Relaxed structures: K2S3

Films of K2S3 with (100) faces were cut to different thicknesses. Each has the bulk's composition, and bare surfaces. The in-plane lattice was held at the bulk's, and all atoms relaxed.

K2S3 (Cmc21), relaxed in PBE (GPAW):
{"group": "Cmc2_1", "cell": {"a": 7.328, "b": 10.208, "c": 7.543}, "sites": [["K", "4a", 0, 0.1057, 0.4624], ["K", "4a", 0, 0.4171, 0.6937], ["S", "4a", 0, 0.1997, 0.0053], ["S", "8b", 0.2312, 0.1565, 0.8491]]}

The (100) surface of K2S3 (Cmc21), 3.7 Å film, relaxed in PBE (GPAW):
10
Lattice="7.5436 0 0 0 10.2085 0 0 0 16.3764" pbc="T T F"
S 6.363 2.98 6.511
S 2.591 7.229 6.511
K 4.436 1.087 8.188
S 7.277 2.128 8.188
K 0.904 4.965 8.188
K 4.676 5.243 8.188
S 3.505 8.081 8.188
K 0.664 9.122 8.188
S 6.363 2.98 9.866
S 2.591 7.229 9.866

The (100) surface of K2S3 (Cmc21), 7.3 Å film, relaxed in PBE (GPAW):
20
Lattice="7.5436 0 0 0 10.2085 0 0 0 20.0471" pbc="T T F"
S 6.271 3.18 6.675
S 2.499 7.029 6.675
K 3.414 4.2 7.858
K 7.186 6.009 7.858
S 0.044 2.912 8.267
S 3.816 7.296 8.267
K 5.331 0.776 8.482
K 1.559 9.432 8.482
S 2.739 1.73 10.003
S 6.511 3.374 10.045
S 2.739 6.834 10.045
S 6.511 8.479 10.003
K 1.559 4.328 11.565
K 5.331 5.881 11.565
S 3.816 2.192 11.78
S 0.044 8.016 11.78
K 7.186 0.905 12.189
K 3.414 9.304 12.189
S 2.499 1.925 13.372
S 6.271 8.284 13.372

The (100) surface of K2S3 (Cmc21), 11.0 Å film, relaxed in PBE (GPAW):
30
Lattice="7.5436 0 0 0 10.2085 0 0 0 23.7179" pbc="T T F"
S 6.177 3.139 6.609
S 2.406 7.069 6.609
K 3.343 4.221 7.904
K 7.115 5.988 7.904
S 7.532 2.891 8.172
S 3.761 7.318 8.172
K 5.266 0.81 8.468
K 1.494 9.399 8.468
S 6.548 3.486 9.95
S 2.777 6.722 9.95
S 2.706 1.666 10.167
S 6.478 8.543 10.167
K 7.403 1.088 11.859
S 3.918 2.074 11.859
K 1.561 4.34 11.859
K 5.332 5.869 11.859
S 0.146 8.135 11.859
K 3.631 9.121 11.859
S 2.706 1.666 13.551
S 6.478 8.543 13.551
S 6.548 3.486 13.767
S 2.777 6.722 13.767
K 5.266 0.81 15.25
K 1.494 9.399 15.25
S 7.532 2.891 15.546
S 3.761 7.318 15.546
K 3.343 4.221 15.814
K 7.115 5.988 15.814
S 6.177 3.139 17.109
S 2.406 7.069 17.109

The (100) surface of K2S3 (Cmc21), 14.7 Å film, relaxed in PBE (GPAW):
40
Lattice="7.5436 0 0 0 10.2085 0 0 0 27.3886" pbc="T T F"
S 6.161 3.145 6.62
S 2.389 7.064 6.62
K 3.313 4.215 7.882
K 7.085 5.993 7.882
S 7.509 2.904 8.189
S 3.737 7.305 8.189
K 5.24 0.816 8.481
K 1.468 9.393 8.481
S 6.512 3.495 9.964
S 2.741 6.713 9.964
S 2.652 1.692 10.111
S 6.424 8.517 10.111
S 3.89 2.055 11.794
K 1.544 4.305 11.808
K 5.316 5.904 11.808
S 0.118 8.153 11.794
K 7.356 1.095 11.919
K 3.585 9.114 11.919
S 2.736 1.591 13.498
S 6.508 8.618 13.498
S 6.508 3.513 13.89
S 2.736 6.695 13.89
K 3.585 4.01 15.469
K 7.356 6.199 15.469
K 5.316 0.799 15.581
S 0.118 3.049 15.594
S 3.89 7.16 15.594
K 1.544 9.409 15.581
S 6.424 3.412 17.277
S 2.652 6.796 17.277
S 2.741 1.609 17.425
S 6.512 8.599 17.425
K 1.468 4.288 18.907
K 5.24 5.92 18.907
S 3.737 2.201 19.2
S 7.509 8.008 19.2
K 7.085 0.889 19.506
K 3.313 9.319 19.506
S 2.389 1.96 20.769
S 6.161 8.249 20.769
